Relaxed structures: IrCo3

The amount of Mn in IrCo3 was varied, by putting it in place of one Ir atom in cells of 36 and 16 atoms. In each cell the atoms and the lattice relaxed.

IrCo3 (P-6m2), spin-polarized, relaxed in PBEsol (VASP):
{"group": "P-6m2", "cell": {"a": 2.582, "c": 8.046}, "sites": [["Co", "1a", 0, 0, 0], ["Co", "2i", "2/3", "1/3", 0.2382], ["Ir", "1b", 0, 0, 0.5]]}

Mn substituting for Ir in IrCo3 (P-6m2), 25% Mn, spin-polarized, relaxed in PBEsol (VASP):
{"group": "P-6m2", "cell": {"a": 5.101, "c": 8.026}, "sites": [["Co", "1a", 0, 0, 0], ["Co", "2h", "1/3", "2/3", 0.2415], ["Co", "3j", 0.5001, 0.0002, 0], ["Co", "6n", 0.33, 0.165, 0.2396], ["Ir", "3k", 0.0005, 0.5002, 0.5], ["Mn", "1b", 0, 0, 0.5]]}
